Crystal record: InAl5P4Sb2 (P3m1)

The starting structure is that of AlP (F-43m), with 1/6 of the Al replaced by In and 1/3 of the P replaced by Sb in one ordered arrangement.

Method
The geometry is from r2SCAN (our DFT code, 500 eV cutoff) under symmetry constraints. Values from PBEsol (our DFT code) and the machine-learned potential PET-MAD-S 1.6 follow a separate relaxation.

Computing times, on virtual CPUs of a shared AMD EPYC server
Method | k-points | One run
r2SCAN (our DFT code) | 9×9×2 | 58 s on 1 CPU
PBEsol (our DFT code) | 9×9×2 | 36 s on 1 CPU
SCAN (GPAW) | 9×9×2 | not given
rMS-RPBEl (VASP) | 9×9×2 | not given
HSE06 (VASP) | 8×8×2 | not given
PET-MAD-S 1.6 | n/a | under 1 s on 1 CPU
One run is the wall time to compute the 12-atom cell from scratch, at fixed geometry with those k-points, plus any analysis of its bands, orbitals and charges, which differs between methods. HSE06 (VASP) takes its exact exchange from every second k-point along each axis.

The formation energy's elemental references include orthorhombic P. The hardness isn't simulated, but is estimated as 0.151 times the shear modulus, by Teter's empirical rule. In tests on known covalent crystals, that was typically within 20% of the measured hardness, and at times 50% off. It leaves out the hardening of real samples by alloying, dopants and other defects.

Structure
The crystal is trigonal (P3m1). Its primitive cell in extended XYZ format, in Å:
12
Lattice="4.0596 0 0 -2.0298 3.5158 0 0 0 20.1856" pbc="T T T"
Al 0 0 0.066
Al 0 2.344 3.143
Al 2.03 1.172 6.862
Al 0 0 9.95
Al 2.03 1.172 17.169
P 0 2.344 0.772
P 0 0 7.572
P 0 2.344 10.65
P 0 0 17.87
In 0 2.344 13.189
Sb 2.03 1.172 4.209
Sb 2.03 1.172 14.523

Stability
At 0 K, r2SCAN finds no imaginary vibration at the zone centre.

Properties
Property | Method and value
Formation energy (eV/atom) | r2SCAN gives −0.446, PBEsol gives −0.297, PET-MAD-S 1.6 gives −0.449
Volume per atom (Å³) | r2SCAN gives 24.01, PBEsol gives 23.74, PET-MAD-S 1.6 gives 23.97
Bulk modulus (GPa) | PBEsol gives 68, PET-MAD-S 1.6 gives 66
Vickers hardness estimate (GPa) | PBEsol gives 4.7, PET-MAD-S 1.6 gives 5.0

It has no band gap in r2SCAN.